Relaxed structures: Hf2SnGeO8

Biaxial strain was applied to Hf2SnGeO8 in the (010) plane. Positive strain is tensile. Indices refer to the conventional cell of the ordered crystal (Cmmm). The atoms and the rest of the lattice relaxed, so that the only stress is the imposed one.

Hf2SnGeO8 (Cmmm), -1.5% biaxial strain in the (010) plane, relaxed in r2SCAN (VASP):
{"group": "Cmmm", "cell": {"a": 6.529, "b": 6.729, "c": 6.152}, "sites": [["Ge", "2b", 0, 0.5, 0], ["Hf", "4k", 0, 0, 0.2439], ["O", "4g", 0.2109, 0, 0], ["O", "4h", 0.1949, 0, 0.5], ["O", "8n", 0, 0.3101, 0.233], ["Sn", "2c", 0, 0.5, 0.5]]}

Hf2SnGeO8 (Cmmm), -1.5% biaxial strain in the (010) plane, relaxed in PBEsol (VASP):
{"group": "Cmmm", "cell": {"a": 6.545, "b": 6.73, "c": 6.151}, "sites": [["Ge", "2b", 0, 0.5, 0], ["Hf", "4k", 0, 0, 0.2439], ["O", "4g", 0.21, 0, 0], ["O", "4h", 0.1945, 0, 0.5], ["O", "8n", 0, 0.3097, 0.2328], ["Sn", "2c", 0, 0.5, 0.5]]}

Hf2SnGeO8 (Cmmm), -0.75% biaxial strain in the (010) plane, relaxed in r2SCAN (VASP):
{"group": "Cmmm", "cell": {"a": 6.579, "b": 6.714, "c": 6.199}, "sites": [["Ge", "2b", 0, 0.5, 0], ["Hf", "4k", 0, 0, 0.2438], ["O", "4g", 0.21, 0, 0], ["O", "4h", 0.1946, 0, 0.5], ["O", "8n", 0, 0.3107, 0.2328], ["Sn", "2c", 0, 0.5, 0.5]]}

Hf2SnGeO8 (Cmmm), -0.75% biaxial strain in the (010) plane, relaxed in PBEsol (VASP):
{"group": "Cmmm", "cell": {"a": 6.595, "b": 6.717, "c": 6.198}, "sites": [["Ge", "2b", 0, 0.5, 0], ["Hf", "4k", 0, 0, 0.2439], ["O", "4g", 0.209, 0, 0], ["O", "4h", 0.1941, 0, 0.5], ["O", "8n", 0, 0.3102, 0.2326], ["Sn", "2c", 0, 0.5, 0.5]]}

Hf2SnGeO8 (Cmmm), +0.75% biaxial strain in the (010) plane, relaxed in r2SCAN (VASP):
{"group": "Cmmm", "cell": {"a": 6.678, "b": 6.688, "c": 6.293}, "sites": [["Ge", "2b", 0, 0.5, 0], ["Hf", "4k", 0, 0, 0.2437], ["O", "4g", 0.2081, 0, 0], ["O", "4h", 0.194, 0, 0.5], ["O", "8n", 0, 0.3116, 0.2324], ["Sn", "2c", 0, 0.5, 0.5]]}

Hf2SnGeO8 (Cmmm), +0.75% biaxial strain in the (010) plane, relaxed in PBEsol (VASP):
{"group": "Cmmm", "cell": {"a": 6.691, "b": 6.694, "c": 6.292}, "sites": [["Ge", "2b", 0, 0.5, 0], ["Hf", "4k", 0, 0, 0.2437], ["O", "4i", 0, 0.2069, 0], ["O", "4j", 0, 0.1934, 0.5], ["O", "8o", 0.1888, 0.5, 0.2322], ["Sn", "2c", 0, 0.5, 0.5]]}

Hf2SnGeO8 (Cmmm), +1.5% biaxial strain in the (010) plane, relaxed in r2SCAN (VASP):
{"group": "Cmmm", "cell": {"a": 6.675, "b": 6.728, "c": 6.34}, "sites": [["Ge", "2b", 0, 0.5, 0], ["Hf", "4k", 0, 0, 0.2435], ["O", "4i", 0, 0.207, 0], ["O", "4j", 0, 0.1937, 0.5], ["O", "8o", 0.188, 0.5, 0.2322], ["Sn", "2c", 0, 0.5, 0.5]]}

Hf2SnGeO8 (Cmmm), +1.5% biaxial strain in the (010) plane, relaxed in PBEsol (VASP):
{"group": "Cmmm", "cell": {"a": 6.679, "b": 6.744, "c": 6.339}, "sites": [["Ge", "2b", 0, 0.5, 0], ["Hf", "4k", 0, 0, 0.2436], ["O", "4i", 0, 0.2057, 0], ["O", "4j", 0, 0.193, 0.5], ["O", "8o", 0.1884, 0.5, 0.232], ["Sn", "2c", 0, 0.5, 0.5]]}

Hf2SnGeO8 (Cmmm), +1.5% biaxial strain in the (010) plane, other dimensions held, relaxed in r2SCAN (VASP):
{"group": "Cmmm", "cell": {"a": 6.702, "b": 6.728, "c": 6.34}, "sites": [["Ge", "2b", 0, 0.5, 0], ["Hf", "4k", 0, 0, 0.2435], ["O", "4i", 0, 0.2069, 0], ["O", "4j", 0, 0.1936, 0.5], ["O", "8o", 0.188, 0.5, 0.2323], ["Sn", "2c", 0, 0.5, 0.5]]}

Hf2SnGeO8 (Cmmm), +1.5% biaxial strain in the (010) plane, other dimensions held, relaxed in PBEsol (VASP):
{"group": "Cmmm", "cell": {"a": 6.703, "b": 6.744, "c": 6.339}, "sites": [["Ge", "2b", 0, 0.5, 0], ["Hf", "4k", 0, 0, 0.2436], ["O", "4i", 0, 0.2056, 0], ["O", "4j", 0, 0.1929, 0.5], ["O", "8o", 0.1884, 0.5, 0.2321], ["Sn", "2c", 0, 0.5, 0.5]]}
